Relaxed structures: PuOF

Films of PuOF with (100) faces were cut to different thicknesses. Each has the bulk's composition, and bare surfaces. Indices refer to the conventional cell of the ordered crystal (P4/nmm). The in-plane lattice was held at the bulk's, and all atoms relaxed.

PuOF (P4/nmm), spin-polarized, relaxed in LDA+U:
{"group": "P4/nmm", "origin": 2, "cell": {"a": 3.925, "c": 5.635}, "sites": [["F", "2a", 0.25, 0.75, 0], ["O", "2b", 0.25, 0.75, 0.5], ["Pu", "2c", 0.25, 0.25, 0.281]]}
